AgCd2GaO4 (Pmn21)

This crystal was built from AgCd2GaS4 (Pmn21) by replacing S by O.

r2SCAN: meta-GGA DFT, gave the structure
HSE06: hybrid DFT, relaxed for itself
PBEsol: plane-wave DFT, relaxed for itself
MACE-MPA-0: machine-learned potential, relaxed for itself

Computing times, on virtual CPUs of a shared AMD EPYC server
Method | k-points | One run
r2SCAN | 4×4×5 | 1.8 min on 1 CPU
PBEsol | 4×4×5 | 60 s on 1 CPU
r2SCAN+D4 | 4×4×5 | 62 s on 1 CPU
HSE06 | 3×3×3 | 60 s on 2 CPUs
HISS | 3×3×3 | 61 s on 2 CPUs
MACE-MPA-0 | n/a | under 1 s on 1 CPU
One run is the wall time to compute the 16-atom cell from scratch, at fixed geometry with those k-points, plus any analysis of its bands, orbitals and charges, which differs between methods. Semilocal runs correct the energies, forces and stresses of HSE06 and HISS for a coarse k-mesh, and a single run's time leaves them out.

The HSE06 k-mesh is coarse, which can put its gap about 0.05 eV off.

data_AgCd2GaO4
_symmetry_space_group_name_H-M 'Pmn21'
_symmetry_Int_Tables_number 31
_cell_length_a 7.274
_cell_length_b 5.845
_cell_length_c 5.611
_cell_angle_alpha 90
_cell_angle_beta 90
_cell_angle_gamma 90
loop_
_atom_site_label
_atom_site_fract_x
_atom_site_fract_y
_atom_site_fract_z
O1 0 0.878 0.4118
O2 0 0.199 0.8321
O3 0.2085 0.3261 0.3905
Ga1 0 0.1811 0.5038
Ag1 0 0.8067 0.9889
Cd1 0.2517 0.3138 0.0011

Cd has 4 O at 2.17 to 2.21 Å; Ga has 4 O at 1.84 to 1.85 Å; Ag has 4 O at 2.32 to 2.46 Å.

Property | r2SCAN | HSE06 | PBEsol | MACE-MPA-0
Band gap (eV) | 0.31 | 1.43 | 0.06 | n/a
Formation energy (eV/atom) | −1.265 | −1.143 | −1.100 | −1.238
Volume per atom (Å³) | 14.91 | 15.06 | 14.73 | 15.62
Bulk modulus (GPa) | n/a | n/a | 99 | 88
Harmonic-mean electron mass (m_e) | 0.168 | 0.217 | n/a | n/a
Shear modulus (GPa) | n/a | n/a | 17 | 21
Debye temperature from elasticity (K) | n/a | n/a | 219 | 246
Highest TO phonon at Γ (cm⁻¹) | 650 | n/a | 625 | 592

In r2SCAN the gap is indirect; the valence edge is mainly Ag d and O p. The hybrid HISS in a DFT program disagrees on the band gap, giving 2.30 eV.

At 0 K, r2SCAN finds no imaginary vibration at the zone centre.